Relaxed structures: MgNi2In4

In MgNi2In4, one Ni atom in 8 was replaced by Co or Zn. All runs used one cell of 28 atoms, in which the atoms and the lattice relaxed.

MgNi2In4 (R-3m), relaxed in GAM (VASP):
{"group": "R-3m", "cell": {"a": 4.439, "c": 27.196}, "sites": [["In", "6c", 0, 0, 0.2008], ["In", "6c", 0, 0, 0.3949], ["Mg", "3a", 0, 0, 0], ["Ni", "6c", 0, 0, 0.0993]]}

MgNi2In4 (R-3m), relaxed in r2SCAN+SOC (our DFT code):
{"group": "R-3m", "cell": {"a": 4.315, "c": 26.939}, "sites": [["In", "6c", 0, 0, 0.1988], ["In", "6c", 0, 0, 0.4005], ["Mg", "3a", 0, 0, 0], ["Ni", "6c", 0, 0, 0.0985]]}

MgNi2In4 (R-3m), relaxed in HSE06 (our DFT code):
{"group": "R-3m", "cell": {"a": 4.321, "c": 26.966}, "sites": [["In", "6c", 0, 0, 0.1988], ["In", "6c", 0, 0, 0.4004], ["Mg", "3a", 0, 0, 0], ["Ni", "6c", 0, 0, 0.0985]]}

Co substituting for Ni in MgNi2In4 (R-3m), 1 in 8, relaxed in r2SCAN (our DFT code):
{"group": "R3m", "cell": {"a": 8.624, "c": 26.996}, "sites": [["Co", "3a", 0, 0, 0.9015], ["In", "3a", 0, 0, 0.1992], ["In", "3a", 0, 0, 0.4003], ["In", "3a", 0, 0, 0.5992], ["In", "3a", 0, 0, 0.8019], ["In", "9b", 0.0004, 0.5002, 0.4006], ["In", "9b", 0.0033, 0.5016, 0.5992], ["In", "9b", 0.1668, 0.3337, 0.1347], ["In", "9b", 0.1672, 0.3345, 0.5321], ["Mg", "3a", 0, 0, 0.9999], ["Mg", "9b", 0.0002, 0.5001, 0.9999], ["Ni", "3a", 0, 0, 0.0986], ["Ni", "9b", 0.0002, 0.5001, 0.0982], ["Ni", "9b", 0.0004, 0.5002, 0.9017]]}

Co substituting for Ni in MgNi2In4 (R-3m), 1 in 8, relaxed in PBEsol (our DFT code):
{"group": "R3m", "cell": {"a": 8.569, "c": 26.823}, "sites": [["Co", "3a", 0, 0, 0.9012], ["In", "3a", 0, 0, 0.1994], ["In", "3a", 0, 0, 0.3997], ["In", "3a", 0, 0, 0.5998], ["In", "3a", 0, 0, 0.8016], ["In", "9b", 0.0003, 0.5002, 0.3999], ["In", "9b", 0.0032, 0.5016, 0.5999], ["In", "9b", 0.1668, 0.3336, 0.1345], ["In", "9b", 0.1673, 0.3345, 0.5323], ["Mg", "3a", 0, 0, 0.9999], ["Mg", "9b", 0.0004, 0.5002, 0.9999], ["Ni", "3a", 0, 0, 0.0989], ["Ni", "9b", 0.0002, 0.5001, 0.0985], ["Ni", "9b", 0.0003, 0.5002, 0.9014]]}

Co substituting for Ni in MgNi2In4 (R-3m), 1 in 8, relaxed in GAM (VASP):
{"group": "R3m", "cell": {"a": 8.874, "c": 27.205}, "sites": [["Co", "3a", 0, 0, 0.0995], ["In", "3a", 0, 0, 0.1999], ["In", "3a", 0, 0, 0.3944], ["In", "3a", 0, 0, 0.604], ["In", "3a", 0, 0, 0.7987], ["In", "9b", 0.0016, 0.5008, 0.7991], ["In", "9b", 0.1667, 0.3335, 0.534], ["In", "9b", 0.1672, 0.3344, 0.9387], ["In", "9b", 0.1689, 0.3378, 0.729], ["Mg", "3a", 0, 0, 0.0003], ["Mg", "9b", 0.1689, 0.3378, 0.3335], ["Ni", "3a", 0, 0, 0.9007], ["Ni", "9b", 0.0003, 0.5002, 0.0992], ["Ni", "9b", 0.0004, 0.5002, 0.9007]]}

Co substituting for Ni in MgNi2In4 (R-3m), 1 in 8, relaxed in r2SCAN+SOC (our DFT code):
{"group": "R3m", "cell": {"a": 8.623, "c": 26.982}, "sites": [["Co", "3a", 0, 0, 0.0985], ["In", "3a", 0, 0, 0.1981], ["In", "3a", 0, 0, 0.4009], ["In", "3a", 0, 0, 0.5997], ["In", "3a", 0, 0, 0.8008], ["In", "9b", 0.0004, 0.5002, 0.1986], ["In", "9b", 0.0011, 0.5006, 0.8012], ["In", "9b", 0.1668, 0.3337, 0.9326], ["In", "9b", 0.1683, 0.3366, 0.7342], ["Mg", "3a", 0, 0, 0.0001], ["Mg", "9b", 0.1668, 0.3336, 0.3335], ["Ni", "3a", 0, 0, 0.9014], ["Ni", "9b", 0.1668, 0.3335, 0.2351], ["Ni", "9b", 0.1669, 0.3337, 0.4316]]}

Co substituting for Ni in MgNi2In4 (R-3m), 1 in 8, relaxed in HSE06 (our DFT code):
{"group": "R3m", "cell": {"a": 8.629, "c": 27.024}, "sites": [["Co", "3a", 0, 0, 0.0985], ["In", "3a", 0, 0, 0.1977], ["In", "3a", 0, 0, 0.401], ["In", "3a", 0, 0, 0.5998], ["In", "3a", 0, 0, 0.8006], ["In", "9b", 0.0005, 0.5002, 0.1985], ["In", "9b", 0.0016, 0.5008, 0.8012], ["In", "9b", 0.1669, 0.3338, 0.9327], ["In", "9b", 0.1688, 0.3377, 0.7342], ["Mg", "3a", 0, 0, 0.0004], ["Mg", "9b", 0.1668, 0.3336, 0.3335], ["Ni", "3a", 0, 0, 0.9015], ["Ni", "9b", 0.1668, 0.3335, 0.235], ["Ni", "9b", 0.167, 0.3339, 0.4316]]}

Zn substituting for Ni in MgNi2In4 (R-3m), 1 in 8, relaxed in r2SCAN (our DFT code):
{"group": "R3m", "cell": {"a": 8.69, "c": 27.005}, "sites": [["In", "3a", 0, 0, 0.1974], ["In", "3a", 0, 0, 0.4001], ["In", "3a", 0, 0, 0.5997], ["In", "3a", 0, 0, 0.798], ["In", "9b", 0.0004, 0.5002, 0.7999], ["In", "9b", 0.0103, 0.5052, 0.1978], ["In", "9b", 0.1674, 0.3348, 0.7346], ["In", "9b", 0.175, 0.35, 0.9344], ["Mg", "3a", 0, 0, 0.0028], ["Mg", "9b", 0.1709, 0.3419, 0.3339], ["Ni", "3a", 0, 0, 0.0989], ["Ni", "9b", 0.0003, 0.5001, 0.0984], ["Ni", "9b", 0.1669, 0.3338, 0.2344], ["Zn", "3a", 0, 0, 0.9028]]}

Zn substituting for Ni in MgNi2In4 (R-3m), 1 in 8, relaxed in PBEsol (our DFT code):
{"group": "R3m", "cell": {"a": 8.638, "c": 26.817}, "sites": [["In", "3a", 0, 0, 0.2022], ["In", "3a", 0, 0, 0.4], ["In", "3a", 0, 0, 0.6008], ["In", "3a", 0, 0, 0.8024], ["In", "9b", 0.0016, 0.5008, 0.5992], ["In", "9b", 0.0163, 0.5082, 0.3982], ["In", "9b", 0.1668, 0.3335, 0.5335], ["In", "9b", 0.1716, 0.3433, 0.1353], ["Mg", "3a", 0, 0, 0.9973], ["Mg", "9b", 0.0093, 0.5047, 0.9994], ["Ni", "3a", 0, 0, 0.9008], ["Ni", "9b", 0.0003, 0.5001, 0.0991], ["Ni", "9b", 0.1669, 0.3338, 0.2348], ["Zn", "3a", 0, 0, 0.0975]]}

Zn substituting for Ni in MgNi2In4 (R-3m), 1 in 8, relaxed in GAM (VASP):
{"group": "R3m", "cell": {"a": 8.943, "c": 27.248}, "sites": [["In", "3a", 0, 0, 0.2003], ["In", "3a", 0, 0, 0.3851], ["In", "3a", 0, 0, 0.5905], ["In", "3a", 0, 0, 0.7896], ["In", "9b", 0.003, 0.5015, 0.1981], ["In", "9b", 0.1686, 0.3373, 0.1323], ["In", "9b", 0.1736, 0.3472, 0.7319], ["In", "9b", 0.1829, 0.3658, 0.9481], ["Mg", "3a", 0, 0, 0.0031], ["Mg", "9b", 0.1985, 0.3969, 0.334], ["Ni", "3a", 0, 0, 0.1025], ["Ni", "9b", 0.0035, 0.5018, 0.9004], ["Ni", "9b", 0.0078, 0.5039, 0.0975], ["Zn", "3a", 0, 0, 0.9021]]}

Zn substituting for Ni in MgNi2In4 (R-3m), 1 in 8, relaxed in r2SCAN+SOC (our DFT code):
{"group": "R3m", "cell": {"a": 8.685, "c": 27.006}, "sites": [["In", "3a", 0, 0, 0.202], ["In", "3a", 0, 0, 0.4003], ["In", "3a", 0, 0, 0.6], ["In", "3a", 0, 0, 0.8026], ["In", "9b", 0.0014, 0.5007, 0.5988], ["In", "9b", 0.0165, 0.5083, 0.3989], ["In", "9b", 0.1669, 0.3338, 0.5334], ["In", "9b", 0.1718, 0.3436, 0.1355], ["Mg", "3a", 0, 0, 0.9972], ["Mg", "9b", 0.0086, 0.5043, 0.9994], ["Ni", "3a", 0, 0, 0.9011], ["Ni", "9b", 0.0005, 0.5002, 0.0989], ["Ni", "9b", 0.1668, 0.3336, 0.2349], ["Zn", "3a", 0, 0, 0.0972]]}

Zn substituting for Ni in MgNi2In4 (R-3m), 1 in 8, relaxed in HSE06 (our DFT code):
{"group": "R3m", "cell": {"a": 8.709, "c": 27.055}, "sites": [["In", "3a", 0, 0, 0.2021], ["In", "3a", 0, 0, 0.4006], ["In", "3a", 0, 0, 0.6001], ["In", "3a", 0, 0, 0.8031], ["In", "9b", 0.0018, 0.5009, 0.5984], ["In", "9b", 0.0191, 0.5096, 0.3988], ["In", "9b", 0.1669, 0.3337, 0.5335], ["In", "9b", 0.1724, 0.3448, 0.1359], ["Mg", "3a", 0, 0, 0.9967], ["Mg", "9b", 0.011, 0.5055, 0.9993], ["Ni", "3a", 0, 0, 0.9011], ["Ni", "9b", 0.0006, 0.5003, 0.099], ["Ni", "9b", 0.1668, 0.3335, 0.235], ["Zn", "3a", 0, 0, 0.097]]}
